Relaxed structures from a DFT study of interstitial O in Te (P3121)

They can include metastable forms and reference structures, such as a clean host or a free molecule. Learned potentials proposed many of the starting structures, and made any amorphous part.

A periodic cell (OTe54, charge -2), relaxed in r2SCAN+rVV10:
55
Lattice="-13.4167 0 0 -6.7084 -11.6192 0 -6.7084 3.8731 11.8911" pbc="T T T"
Te -9.578 -8.755 0.049
Te -16.338 -5.054 0.036
Te -7.336 -4.94 0.047
Te -9.53 -1.075 0.013
Te -11.756 -5.034 0.1
Te -13.998 -8.732 0.166
Te -16.778 -7.91 1.801
Te -14.523 -3.922 1.988
Te -9.951 -3.859 2.037
Te -5.532 -3.866 2.026
Te -12.311 -0.007 1.967
Te -7.757 0.006 2.001
Te -3.325 0.017 1.979
Te -11.851 -7.666 2.134
Te -7.613 -7.691 2.07
Te -18.361 -6.708 3.924
Te -13.865 -6.73 3.91
Te -14.029 1.042 3.94
Te -5.081 1.049 3.922
Te -9.547 1.083 3.904
Te -16.248 -2.881 3.96
Te -11.764 -2.861 3.964
Te -7.273 -2.886 4.02
Te -9.322 -6.583 4.051
Te -18.472 -8.8 5.879
Te -9.578 -8.813 5.916
Te -16.321 -5.01 5.933
Te -13.965 -8.758 5.975
Te -20.779 -5.019 6.024
Te -11.813 -4.941 5.989
Te -18.51 -1.087 5.965
Te -14.045 -1.068 5.963
Te -9.553 -1.02 5.958
Te -21.247 -7.822 7.914
Te -16.719 -7.752 7.913
Te -14.507 -3.886 7.947
Te -16.727 0.006 7.945
Te -12.251 0.005 7.936
Te -12.203 -7.722 7.986
Te -18.911 -3.881 7.981
Te -10.033 -3.864 7.992
Te -7.779 -0.001 7.954
Te -14.12 -6.773 9.856
Te -18.498 -6.699 9.866
Te -11.858 -2.872 9.916
Te -16.226 -2.824 9.922
Te -18.474 0.961 9.938
Te -14.015 1.04 9.895
Te -9.556 0.967 9.907
Te -22.812 -6.658 9.977
Te -20.614 -2.867 9.982
O -22.714 -5.147 11.777
Te -12.156 -4.985 11.871
Te -11.802 2.815 11.876
Te -7.395 2.75 11.884

A periodic cell (OTe54), relaxed in r2SCAN+rVV10:
55
Lattice="-13.4167 0 0 -6.7084 -11.6192 0 -6.7084 3.8731 11.8911" pbc="T T T"
Te -18.471 -8.833 0.018
Te -14.03 -8.811 0.011
Te -9.597 -8.783 0.011
Te -16.256 -4.958 0.013
Te -11.793 -4.952 0.003
Te -5.04 -1.054 0.008
Te -13.911 -1.067 0.051
Te -11.864 -0.14 1.747
Te -16.699 -7.746 2
Te -12.258 -7.73 1.993
Te -7.864 -7.674 2.012
Te -14.484 -3.88 2.001
Te -9.972 -3.899 1.971
Te -5.527 -3.879 1.97
Te -7.683 -0.029 1.964
Te -3.299 0.054 2.029
O -19.516 -10.455 2.894
Te -18.476 -6.694 3.926
Te -9.614 -6.595 3.941
Te -16.259 -2.823 3.934
Te -11.74 -2.763 3.872
Te -7.284 -2.839 3.933
Te -9.433 1.004 3.919
Te -14.02 -6.705 3.958
Te -5.114 1.052 3.953
Te -14.308 1.364 4.208
Te -18.497 -8.783 5.941
Te -11.809 -4.874 5.939
Te -7.322 -4.932 5.945
Te -9.517 -1.085 5.936
Te -14.034 -0.891 5.9
Te -14.04 -8.822 5.968
Te -9.697 -8.724 6.009
Te -16.274 -4.919 5.952
Te -18.515 -1.073 5.957
Te -21.202 -7.739 7.918
Te -16.71 -7.731 7.924
Te -18.946 -3.868 7.93
Te -14.485 -3.857 7.913
Te -10.004 -3.883 7.939
Te -16.706 -0.003 7.922
Te -12.209 0.026 7.899
Te -7.76 -0.016 7.942
Te -12.252 -7.747 7.956
Te -13.988 -6.754 9.923
Te -22.951 -6.711 9.89
Te -18.489 -6.705 9.869
Te -11.754 -2.862 9.908
Te -20.711 -2.832 9.888
Te -16.253 -2.832 9.866
Te -18.473 1.033 9.878
Te -13.981 1.038 9.854
Te -9.524 1.019 9.895
Te -16.157 2.71 11.821
Te -14.036 -1.069 11.888

A periodic cell (OTe54, charge -1, atomic moments summing to 0.6 μB), relaxed in r2SCAN+rVV10:
55
Lattice="-13.4167 0 0 -6.7084 -11.6192 0 -6.7084 3.8731 11.8911" pbc="T T T"
Te -9.602 -8.793 0.025
Te -5.315 -8.822 0.04
Te -7.356 -4.97 0.042
Te -9.557 -1.115 0.009
Te -0.667 -1.104 0.007
Te -16.327 -5.042 0.051
Te -11.791 -4.992 0.069
O -15.739 -8.821 0.187
Te -16.734 -7.798 1.922
Te -14.527 -3.897 2
Te -9.99 -3.855 2.035
Te -5.548 -3.873 2.022
Te -12.294 -0.004 1.987
Te -7.747 -0.022 1.973
Te -3.327 0.005 1.979
Te -7.7 -7.701 2.051
Te -12.035 -7.619 2.201
Te -5.083 1.044 3.937
Te -9.515 1.056 3.904
Te -18.466 -6.685 3.953
Te -13.974 -6.67 3.994
Te -9.478 -6.632 3.996
Te -16.272 -2.858 3.957
Te -11.781 -2.832 3.974
Te -7.317 -2.842 3.988
Te -14.028 1.028 3.95
Te -18.481 -8.804 5.907
Te -9.591 -8.82 5.941
Te -16.347 -5.012 5.916
Te -5.097 -1.071 5.948
Te -13.983 -8.763 5.996
Te -11.802 -4.911 6.006
Te -7.413 -4.946 5.977
Te -14.048 -1.08 5.969
Te -9.555 -1.029 5.956
Te -21.191 -7.787 7.908
Te -16.647 -7.787 7.863
Te -18.901 -3.912 7.897
Te -14.502 -3.884 7.947
Te -16.714 0.01 7.942
Te -12.233 -0.011 7.942
Te -12.179 -7.728 7.989
Te -10.007 -3.855 8.004
Te -7.756 -0.003 7.961
Te -18.471 -6.785 9.819
Te -22.892 -6.781 9.882
Te -14.046 -6.738 9.884
Te -20.599 -2.881 9.894
Te -16.246 -2.856 9.902
Te -11.835 -2.858 9.93
Te -18.478 0.977 9.919
Te -14.008 0.994 9.901
Te -9.533 0.967 9.915
Te -20.531 -5.03 11.811
Te -11.811 2.77 11.883

A periodic cell (OTe54), relaxed in r2SCAN+rVV10:
55
Lattice="-13.4167 0 0 -6.7084 -11.6192 0 -6.7084 3.8731 11.8911" pbc="T T T"
Te -18.493 -8.791 0.012
Te -13.987 -8.836 0.013
Te -9.536 -8.784 0.004
Te -16.21 -4.937 0.011
Te -11.76 -4.923 0.014
Te -7.296 -4.926 0
Te -13.958 -1.025 0.044
Te -7.457 -0.203 1.772
Te -16.697 -7.74 1.988
Te -12.215 -7.746 1.991
Te -7.769 -7.717 1.987
Te -14.42 -3.86 1.987
Te -5.438 -3.93 1.963
Te -9.988 -3.847 1.998
Te -3.218 0.007 1.973
Te -12.201 0.09 2.065
O -8.752 -0.213 3.271
Te -18.454 -6.654 3.923
Te -13.988 -6.705 3.929
Te -9.53 -6.682 3.936
Te -16.191 -2.826 3.938
Te -11.767 -2.802 3.941
Te -7.18 -2.837 3.874
Te -5.015 0.997 3.925
Te -14.036 1.074 3.97
Te -9.828 1.212 4.233
Te -14.044 -8.819 5.937
Te -16.219 -4.916 5.949
Te -11.79 -4.915 5.944
Te -7.281 -4.904 5.916
Te -18.464 -1.092 5.94
Te -9.582 -8.801 5.952
Te -18.509 -8.745 5.996
Te -14.007 -1.042 5.97
Te -9.671 -0.952 6.079
Te -21.206 -7.755 7.93
Te -16.647 -7.722 7.938
Te -12.239 -7.743 7.909
Te -18.917 -3.864 7.926
Te -10.008 -3.866 7.926
Te -14.443 -3.843 7.934
Te -16.708 0.01 7.937
Te -7.788 0.029 7.942
Te -12.197 0.014 7.955
Te -22.929 -6.72 9.907
Te -18.44 -6.67 9.854
Te -13.978 -6.699 9.888
Te -20.674 -2.853 9.9
Te -16.218 -2.807 9.879
Te -11.746 -2.813 9.88
Te -18.49 1.033 9.877
Te -14.007 1.067 9.891
Te -9.514 1.067 9.907
Te -11.7 2.817 11.82
Te -16.154 2.798 11.862

A periodic cell (OTe54), relaxed in r2SCAN+rVV10:
55
Lattice="-13.4167 0 0 -6.7084 -11.6192 0 -6.7084 3.8731 11.8911" pbc="T T T"
Te -18.438 -8.897 0.015
Te -9.555 -8.807 0.03
Te -16.225 -4.956 0.012
Te -7.264 -4.97 0.018
Te -5.056 -1.052 0.026
Te -11.93 -0.205 1.708
Te -9.926 -3.898 1.948
Te -16.672 -7.757 1.989
Te -12.232 -7.723 1.978
Te -7.804 -7.727 2.034
Te -14.45 -3.87 1.987
Te -5.479 -3.88 1.985
Te -7.696 0.009 1.986
Te -3.351 0.052 2.03
O -13.691 0.182 2.614
Te -11.667 -2.738 3.829
Te -18.445 -6.707 3.931
Te -13.994 -6.679 3.925
Te -16.228 -2.82 3.934
Te -7.244 -2.845 3.937
Te -9.466 1.046 3.93
Te -9.554 -6.615 3.96
Te -5.113 1.055 3.962
Te -14.272 1.258 4.179
Te -18.501 -8.797 5.948
Te -14.029 -8.8 5.947
Te -20.685 -4.929 5.945
Te -16.231 -4.932 5.948
Te -11.752 -4.853 5.91
Te -9.497 -1.053 5.933
Te -9.582 -8.724 6.036
Te -18.472 -1.074 5.959
Te -14.01 -0.913 5.98
Te -12.202 -7.785 7.912
Te -16.675 -7.744 7.908
Te -18.892 -3.867 7.93
Te -14.443 -3.904 7.928
Te -9.98 -3.871 7.92
Te -16.65 -0.023 7.923
Te -7.712 0.002 7.931
Te -12.165 0.052 7.925
Te -21.16 -7.716 7.962
Te -13.942 -6.793 9.889
Te -22.939 -6.667 9.879
Te -18.44 -6.708 9.873
Te -16.195 -2.859 9.883
Te -11.716 -2.883 9.911
Te -20.67 -2.825 9.874
Te -18.439 1.041 9.854
Te -13.962 1.005 9.876
Te -9.491 1.02 9.877
Te -20.568 2.679 11.763
Te -16.175 2.784 11.842
Te -20.7 -4.922 11.886
Te -18.468 -1.066 11.881

A periodic cell (OTe54, charge -2), relaxed in r2SCAN+rVV10:
55
Lattice="-13.4167 0 0 -6.7084 -11.6192 0 -6.7084 3.8731 11.8911" pbc="T T T"
Te -13.974 -8.889 0.014
Te -7.207 -4.922 0.006
Te -11.812 -5.065 0.1
Te -16.683 -7.864 1.938
Te -12.186 -7.756 1.934
Te -12.276 -0.067 1.933
Te -7.712 -0.037 1.943
Te -3.194 0.109 1.935
Te -7.638 -7.726 1.951
Te -9.937 -3.882 1.962
Te -14.572 -3.82 1.985
Te -5.403 -3.813 1.982
Te -4.992 1.17 3.832
Te -18.369 -6.818 3.936
Te -9.409 -6.643 3.87
Te -11.688 -2.842 3.925
Te -7.206 -2.781 3.903
Te -16.335 -2.707 3.938
Te -13.971 0.999 3.923
Te -9.473 1.026 3.889
Te -13.981 -6.619 3.972
O -14.912 -5.516 5.53
Te -22.924 -8.85 5.914
Te -13.914 -8.842 5.893
Te -20.653 -4.951 5.949
Te -11.621 -4.933 5.944
Te -14.18 -1.305 5.933
Te -18.457 -1.055 5.917
Te -9.472 -1.084 5.926
Te -18.567 -9.086 5.966
Te -16.694 -5.037 6.172
Te -21.18 -7.761 7.899
Te -16.719 -7.777 7.871
Te -12.19 -7.744 7.892
Te -14.679 -3.85 7.906
Te -9.895 -3.838 7.937
Te -12.277 -0.076 7.873
Te -16.704 0.031 7.91
Te -7.733 0.03 7.926
Te -19.024 -3.773 7.998
Te -9.521 1.22 9.722
Te -18.452 -6.595 9.832
Te -13.941 -6.648 9.797
Te -11.704 -2.803 9.814
Te -22.913 -6.721 9.871
Te -16.221 -2.745 9.944
Te -18.449 1.035 9.893
Te -13.948 1.047 9.866
Te -20.846 -2.667 10.076
Te -7.367 2.696 11.849
Te -11.689 2.894 11.844
Te -25.174 -5.095 11.884
Te -16.104 -4.939 11.853
Te -22.979 -1.205 11.878
Te -16.251 2.683 11.888

A periodic cell (OTe54, charge -2), relaxed in r2SCAN+rVV10:
55
Lattice="-13.4167 0 0 -6.7084 -11.6192 0 -6.7084 3.8731 11.8911" pbc="T T T"
Te -5.11 -8.812 0.002
Te -7.367 -5.146 0.03
Te -5.07 -0.973 0.006
Te -0.588 -1.016 0.003
Te -12.169 -7.776 1.904
Te -10.026 -3.848 1.934
Te -7.733 0 1.943
Te -16.641 -7.701 1.984
Te -5.555 -3.924 1.965
Te -14.462 -3.824 1.951
Te -3.332 -0.014 1.974
Te -12.208 0.064 2.002
Te -7.616 -7.773 2.115
Te -13.913 -6.746 3.876
Te -9.503 -6.728 3.92
Te -7.323 -2.953 3.92
Te -16.21 -2.828 3.918
Te -11.772 -2.813 3.901
Te -9.526 1.042 3.905
Te -5.225 0.991 3.851
Te -18.362 -6.659 3.964
Te -13.978 1.128 3.969
Te -13.995 -8.845 5.918
Te -9.673 -8.783 5.898
Te -7.387 -5.064 5.933
Te -16.222 -4.967 5.914
Te -11.816 -4.969 5.902
Te -9.586 -1.057 5.914
Te -5.186 -1.102 5.886
Te -14.012 -1.044 5.927
Te -18.389 -8.717 6.002
Te -18.998 -3.773 7.821
Te -12.104 -7.759 7.856
Te -14.419 -3.877 7.901
Te -10.035 -3.865 7.899
Te -16.776 0.017 7.851
Te -7.798 0.066 7.889
Te -21.091 -7.885 8.014
Te -16.537 -7.607 7.977
Te -12.268 -0.007 7.953
O -19.634 -7.963 9.518
Te -22.969 -6.741 9.823
Te -16.218 -2.923 9.846
Te -20.725 -2.8 9.805
Te -18.501 1.051 9.816
Te -13.909 -6.685 9.859
Te -18.283 -6.476 9.937
Te -11.775 -2.837 9.88
Te -14.052 0.855 9.939
Te -9.55 1.136 9.859
Te -16.223 -5.051 11.793
Te -20.769 -4.919 11.826
Te -18.516 -1.048 11.837
Te -9.562 -1.008 11.851
Te -16.3 2.82 11.86

A periodic cell (OTe117), relaxed in r2SCAN+rVV10:
118
Lattice="11.1806 11.6192 5.9455 -11.1806 11.6192 -5.9455 -6.7084 11.6192 11.8911" pbc="T T T"
Te -9.596 11.532 -4.209
O -10.549 12.799 -3.032
Te -5.04 8.774 -1.994
Te -7.212 12.637 -2.017
Te -9.525 16.525 -1.988
Te -5.066 16.553 -1.977
Te -5.068 6.717 -0.011
Te -0.604 6.732 -0.01
Te -7.273 10.597 -0.015
Te -2.826 10.6 -0.01
Te -9.551 14.482 -0.003
Te -5.044 14.478 -0.004
Te -0.616 14.479 0.011
Te -11.765 18.334 -0.019
Te -7.283 18.33 -0.01
Te -2.836 18.365 0.016
Te -0.463 22.25 0.007
Te -9.938 19.325 1.938
Te 3.442 3.882 1.977
Te -1.123 3.961 2.015
Te -3.289 7.763 1.976
Te 1.194 7.75 1.968
Te -5.501 11.626 1.978
Te -1.048 11.628 1.975
Te 3.427 11.625 1.985
Te -12.269 15.505 1.981
Te -7.713 15.48 1.961
Te -3.278 15.505 1.992
Te 1.177 15.499 1.988
Te 3.475 19.348 1.951
Te -14.449 19.36 1.969
Te -5.5 19.365 1.973
Te -1.045 19.388 1.989
Te -3.27 23.308 2.047
Te -9.521 16.503 3.934
Te -11.709 20.362 3.92
Te -7.296 20.395 3.949
Te 1.695 20.441 3.897
Te -2.926 5.003 3.964
Te -5.08 8.806 3.958
Te -0.581 8.786 3.951
Te 3.878 8.78 3.959
Te -7.283 12.666 3.962
Te -2.83 12.665 3.96
Te 1.637 12.655 3.963
Te 6.126 12.658 3.977
Te -5.063 16.53 3.979
Te -0.601 16.54 3.97
Te 3.872 16.532 3.966
Te -2.828 20.414 3.971
Te -5.111 24.306 3.991
Te -0.872 24.597 4.209
Te -7.299 10.601 5.944
Te -2.825 10.59 5.931
Te 1.656 10.583 5.934
Te -9.519 14.466 5.946
Te 3.871 14.461 5.942
Te -11.734 18.311 5.926
Te -7.296 18.338 5.939
Te -2.814 18.355 5.948
Te 1.636 18.381 5.917
Te -13.854 22.105 5.886
Te -9.498 22.215 5.93
Te -0.604 22.363 5.928
Te 6.163 10.613 5.973
Te -5.056 14.467 5.959
Te -0.591 14.469 5.951
Te 8.342 14.491 5.956
Te -5.075 22.222 5.96
Te -7.335 26.112 5.951
Te -3.002 26.168 6.002
Te -5.505 11.623 7.919
Te -1.025 11.605 7.903
Te 3.439 11.62 7.909
Te -7.742 15.507 7.927
Te 1.195 15.492 7.927
Te 5.64 15.507 7.922
Te -9.962 19.361 7.91
Te -5.514 19.369 7.92
Te -1.017 19.389 7.912
Te 3.419 19.379 7.911
Te -12.117 23.217 7.915
Te -7.735 23.257 7.925
Te -3.304 23.267 7.95
Te 1.205 23.289 7.935
Te -9.994 27.14 7.928
Te -3.282 15.497 7.953
Te -5.583 27.156 7.963
Te -2.793 12.621 9.9
Te -7.263 12.675 9.904
Te 1.654 12.662 9.895
Te -9.543 16.537 9.902
Te -5.074 16.536 9.928
Te -0.585 16.538 9.907
Te 3.854 16.551 9.904
Te -7.295 20.412 9.898
Te -2.807 20.401 9.904
Te 1.647 20.419 9.903
Te -9.536 24.289 9.898
Te -5.09 24.286 9.928
Te -0.589 24.289 9.919
Te -7.358 28.186 9.943
Te -2.845 28.156 9.92
Te -5.043 32.017 9.893
Te -5.025 14.45 11.892
Te -0.575 14.474 11.88
Te -2.821 18.34 11.887
Te 1.644 18.359 11.891
Te 6.087 18.369 11.896
Te -5.063 22.21 11.898
Te -0.587 22.219 11.899
Te -2.832 26.085 11.894
Te -5.055 29.955 11.881
Te -1.042 19.372 13.87
Te 3.399 19.395 13.894
Te 1.195 23.247 13.881
Te -1.047 27.115 13.872
Te 1.623 20.443 15.884

A periodic cell (OTe117), relaxed in r2SCAN+rVV10:
118
Lattice="11.1806 11.6192 5.9455 -11.1806 11.6192 -5.9455 -6.7084 11.6192 11.8911" pbc="T T T"
Te -9.994 11.625 -3.947
Te -5.052 8.771 -1.981
Te -5.074 16.542 -1.973
Te -7.36 12.677 -1.949
Te -9.599 16.559 -1.949
Te -5.057 6.699 0.001
Te -0.601 6.695 0.001
Te -7.3 10.587 0.015
Te -2.837 10.582 0.032
Te -9.58 14.486 0.028
Te -5.085 14.469 0.016
Te -0.581 14.455 0.008
Te -7.283 18.336 -0.001
Te -2.792 18.318 -0.015
Te -11.779 18.352 0.026
Te -0.581 22.211 0.004
Te 3.455 11.598 1.944
Te -1.053 3.868 1.989
Te 3.362 3.89 2.021
Te -3.273 7.727 1.982
Te 1.159 7.742 1.99
Te -5.52 11.618 1.995
Te -1.041 11.612 1.997
Te -12.234 15.486 1.99
Te -7.77 15.496 1.987
Te -3.273 15.479 1.984
Te 1.203 15.497 1.982
Te -5.444 19.306 1.961
Te -14.443 19.36 1.996
Te -9.978 19.388 1.994
Te -1.02 19.356 1.977
Te 3.434 19.359 1.989
Te -3.229 23.242 1.98
O -8.775 23.027 3.231
Te 3.899 8.774 3.938
Te 1.68 12.66 3.92
Te 6.154 12.675 3.913
Te -7.223 20.395 3.888
Te -5.069 24.249 3.942
Te -2.843 4.918 3.968
Te -5.056 8.778 3.965
Te -0.629 8.798 3.974
Te -7.309 12.666 3.967
Te -2.822 12.653 3.987
Te -9.553 16.545 3.967
Te -5.067 16.521 3.964
Te -0.589 16.524 3.964
Te 3.859 16.518 3.986
Te -11.766 20.427 3.976
Te -2.817 20.395 3.954
Te 1.646 20.397 3.967
Te -0.614 24.277 3.972
Te -9.848 24.405 4.253
Te -7.284 10.582 5.942
Te 1.752 10.573 5.855
Te 6.23 10.584 5.868
Te -9.536 14.47 5.949
Te 8.363 14.456 5.941
Te -11.78 18.337 5.938
Te -2.829 18.325 5.944
Te -7.289 18.356 5.91
Te -5.081 22.191 5.941
Te -7.347 26.051 5.934
Te -2.775 10.607 5.991
Te 3.901 14.417 5.958
Te -5.063 14.454 5.96
Te -0.581 14.454 5.954
Te 1.656 18.322 5.954
Te -14.016 22.221 5.973
Te -0.592 22.199 5.956
Te -2.84 26.084 5.95
Te -9.688 22.271 6.132
Te 3.721 11.439 7.702
Te -5.504 11.609 7.929
Te -7.745 15.491 7.924
Te -3.281 15.489 7.939
Te 1.2 15.478 7.935
Te 5.676 15.469 7.93
Te -9.979 19.337 7.923
Te -1.036 19.348 7.925
Te 3.456 19.347 7.924
Te -5.52 19.361 7.92
Te -3.296 23.221 7.919
Te 1.192 23.233 7.933
Te -5.5 27.073 7.898
Te -1.015 11.678 8.007
Te -12.248 23.253 7.983
Te -7.809 23.259 7.998
Te -9.98 27.127 7.96
Te -7.297 12.66 9.904
Te -2.868 12.675 9.938
Te -9.538 16.531 9.901
Te -5.079 16.535 9.909
Te 3.886 16.51 9.904
Te -0.598 16.568 9.888
Te -7.31 20.39 9.91
Te -2.829 20.393 9.907
Te 1.665 20.391 9.9
Te -5.07 24.276 9.897
Te -0.603 24.277 9.902
Te -7.28 28.122 9.889
Te -2.844 28.148 9.916
Te -5.057 32.026 9.917
Te -9.581 24.306 9.974
Te -5.091 14.467 11.905
Te -0.654 14.525 11.945
Te -2.822 18.328 11.894
Te 1.683 18.321 11.879
Te 6.144 18.324 11.898
Te -5.06 22.194 11.879
Te -0.573 22.194 11.876
Te -2.833 26.077 11.895
Te -5.054 29.949 11.898
Te 3.487 19.331 13.846
Te 1.225 23.226 13.838
Te -1.017 19.34 13.861
Te -1.056 27.109 13.881
Te 1.699 20.37 15.814

A periodic cell (OTe54), relaxed in r2SCAN+rVV10:
55
Lattice="-13.4167 0 0 -6.7084 -11.6192 0 -6.7084 3.8731 11.8911" pbc="T T T"
Te -18.465 -8.863 0.013
Te -9.577 -8.834 0.002
Te -16.238 -4.958 0.001
Te -13.917 -1.046 0.052
Te -11.829 -0.139 1.722
Te -9.951 -3.913 1.938
Te -7.67 -0.045 1.943
Te -16.695 -7.764 1.986
Te -12.242 -7.753 1.97
Te -7.819 -7.75 2.003
Te -14.464 -3.886 1.988
Te -5.509 -3.893 1.958
Te -3.293 0.023 2.009
O -12.601 0.981 3.214
Te -11.705 -2.76 3.833
Te -18.472 -6.718 3.915
Te -14.002 -6.73 3.936
Te -9.585 -6.644 3.924
Te -7.273 -2.857 3.918
Te -16.246 -2.844 3.922
Te -9.391 0.997 3.899
Te -5.104 1.028 3.936
Te -14.288 1.3 4.197
Te -18.495 -8.817 5.929
Te -14.023 -8.846 5.94
Te -20.723 -4.948 5.931
Te -16.263 -4.948 5.939
Te -11.784 -4.87 5.912
Te -18.508 -1.098 5.941
Te -9.506 -1.088 5.913
Te -14.079 -0.941 5.919
Te -9.705 -8.757 5.984
Te -21.196 -7.767 7.89
Te -16.708 -7.758 7.906
Te -12.236 -7.758 7.938
Te -18.935 -3.888 7.918
Te -14.475 -3.893 7.907
Te -10.002 -3.882 7.92
Te -16.699 -0.025 7.909
Te -12.228 0.008 7.886
Te -7.745 -0.024 7.927
Te -13.981 -6.758 9.901
Te -22.941 -6.725 9.858
Te -18.48 -6.736 9.853
Te -16.236 -2.873 9.865
Te -11.745 -2.867 9.898
Te -20.7 -2.848 9.871
Te -18.471 1.017 9.86
Te -13.979 1.021 9.85
Te -9.502 1.018 9.884
Te -16.169 2.708 11.787
Te -20.728 -4.955 11.882
Te -18.494 -1.094 11.873
Te -14.011 -1.087 11.876
Te -11.735 2.787 11.879

A periodic cell (OTe54), relaxed in HSE06:
55
Lattice="-13.4167 0 0 -6.7084 -11.6192 0 -6.7084 3.8731 11.8911" pbc="T T T"
Te -18.444 -8.804 0.007
Te -14.008 -8.781 0.007
Te -9.581 -8.743 0.009
Te -16.241 -4.92 0.012
Te -11.774 -4.919 0.005
Te -13.872 -1.033 0.021
Te -5.022 -1.021 0.007
Te -11.886 -0.133 1.74
Te -16.735 -7.747 1.992
Te -12.293 -7.736 1.991
Te -7.893 -7.676 2.008
Te -14.516 -3.88 1.993
Te -10.009 -3.902 1.97
Te -5.562 -3.882 1.968
Te -7.718 -0.037 1.96
Te -3.344 0.059 2.014
O -19.53 -10.483 2.904
Te -18.459 -6.727 3.933
Te -9.602 -6.637 3.943
Te -16.239 -2.859 3.936
Te -7.27 -2.873 3.934
Te -11.712 -2.814 3.892
Te -9.425 0.971 3.92
Te -14.006 -6.739 3.957
Te -5.1 1.02 3.952
Te -14.3 1.349 4.208
Te -20.719 -4.901 5.949
Te -16.248 -4.894 5.948
Te -11.783 -4.85 5.945
Te -9.491 -1.051 5.943
Te -14.034 -0.843 5.921
Te -14.015 -8.789 5.961
Te -18.486 -8.743 5.958
Te -9.688 -8.699 5.996
Te -5.08 -1.037 5.952
Te -21.252 -7.753 7.912
Te -16.73 -7.729 7.925
Te -12.283 -7.748 7.944
Te -18.981 -3.873 7.928
Te -14.517 -3.862 7.919
Te -10.04 -3.878 7.94
Te -16.749 0.005 7.918
Te -12.245 0.038 7.905
Te -7.792 -0.012 7.944
Te -22.937 -6.76 9.895
Te -13.972 -6.766 9.914
Te -18.468 -6.74 9.873
Te -20.698 -2.867 9.889
Te -16.239 -2.857 9.871
Te -11.746 -2.881 9.906
Te -18.451 1.002 9.887
Te -13.963 1.01 9.865
Te -9.516 0.994 9.895
Te -16.13 2.74 11.836
Te -14.014 -1.031 11.887

A periodic cell (OTe54, charge -1, net moment 1 μB), relaxed in HSE06:
55
Lattice="-13.4167 0 0 -6.7084 -11.6192 0 -6.7084 3.8731 11.8911" pbc="T T T"
Te -5.288 -8.791 0.028
Te -16.281 -4.995 0.027
Te -7.33 -4.921 0.033
Te -9.538 -1.089 0.006
Te -0.631 -1.063 0.016
Te -5.079 -1.041 -0.001
O -15.74 -8.816 0.121
Te -9.546 -8.737 0.054
Te -11.761 -4.979 0.084
Te -16.748 -7.843 1.863
Te -14.569 -3.917 1.994
Te -10.027 -3.865 2.029
Te -5.585 -3.889 2.009
Te -12.326 -0.013 1.989
Te -7.788 -0.02 1.967
Te -3.362 0.003 1.987
Te -7.722 -7.695 2.067
Te -12.044 -7.606 2.241
Te -18.416 -6.737 3.93
Te -9.514 1.028 3.905
Te -5.064 1.04 3.942
Te -13.945 -6.703 4.012
Te -9.412 -6.659 4.025
Te -16.263 -2.908 3.957
Te -11.762 -2.872 3.973
Te -7.302 -2.881 3.976
Te -14.009 0.997 3.957
Te -18.454 -8.759 5.911
Te -9.549 -8.787 5.944
Te -16.328 -4.986 5.93
Te -5.075 -1.024 5.949
Te -13.981 -8.739 6.001
Te -11.773 -4.884 6.013
Te -7.353 -4.922 5.975
Te -14.027 -1.043 5.965
Te -9.529 -0.992 5.955
Te -21.23 -7.804 7.916
Te -16.718 -7.78 7.891
Te -18.941 -3.915 7.895
Te -14.568 -3.912 7.927
Te -16.768 -0.002 7.936
Te -12.285 -0.023 7.93
Te -12.253 -7.743 7.993
Te -10.052 -3.861 8.003
Te -7.807 -0.002 7.956
Te -18.473 -6.776 9.848
Te -22.893 -6.824 9.885
Te -14.051 -6.764 9.899
Te -20.574 -2.9 9.898
Te -16.236 -2.887 9.906
Te -11.832 -2.893 9.926
Te -18.47 0.935 9.93
Te -13.998 0.977 9.893
Te -9.531 0.956 9.911
Te -20.56 -4.979 11.797

A periodic cell (OTe54, charge -2), relaxed in HSE06:
55
Lattice="-13.4167 0 0 -6.7084 -11.6192 0 -6.7084 3.8731 11.8911" pbc="T T T"
Te -16.309 -5.003 0.026
Te -7.311 -4.892 0.031
Te -0.656 -1.077 0.001
Te -9.514 -1.042 0.011
Te -14.044 -8.679 0.147
Te -9.514 -8.701 0.072
Te -11.722 -5.032 0.118
Te -16.801 -7.953 1.742
Te -14.563 -3.935 1.976
Te -9.987 -3.862 2.035
Te -5.575 -3.876 2.022
Te -12.343 -0.011 1.968
Te -7.797 -0.01 1.999
Te -3.358 0.006 1.982
Te -11.867 -7.684 2.133
Te -7.624 -7.68 2.077
Te -18.321 -6.759 3.901
Te -13.823 -6.771 3.91
Te -14.011 1.015 3.947
Te -9.545 1.038 3.91
Te -5.062 1.043 3.921
Te -16.242 -2.922 3.951
Te -11.751 -2.899 3.967
Te -7.267 -2.942 4.03
Te -9.259 -6.614 4.074
Te -18.445 -8.753 5.888
Te -9.543 -8.779 5.919
Te -16.311 -4.975 5.934
Te -13.947 -8.726 5.972
Te -20.738 -4.995 6.045
Te -11.784 -4.916 5.997
Te -14.03 -1.026 5.957
Te -9.537 -0.991 5.959
Te -5.078 -1.034 5.954
Te -21.269 -7.853 7.924
Te -16.777 -7.739 7.928
Te -14.555 -3.903 7.928
Te -16.778 0.001 7.934
Te -12.297 0 7.926
Te -12.259 -7.732 7.996
Te -18.95 -3.887 7.995
Te -10.081 -3.866 7.998
Te -7.826 0.004 7.952
Te -14.118 -6.799 9.863
Te -18.485 -6.704 9.89
Te -16.207 -2.86 9.921
Te -11.864 -2.899 9.913
Te -18.463 0.908 9.947
Te -9.553 0.948 9.912
Te -14.013 1.025 9.884
Te -22.773 -6.678 9.987
Te -20.599 -2.872 9.991
O -22.716 -5.128 11.742
Te -12.145 -4.951 11.858
Te -11.787 2.863 11.886
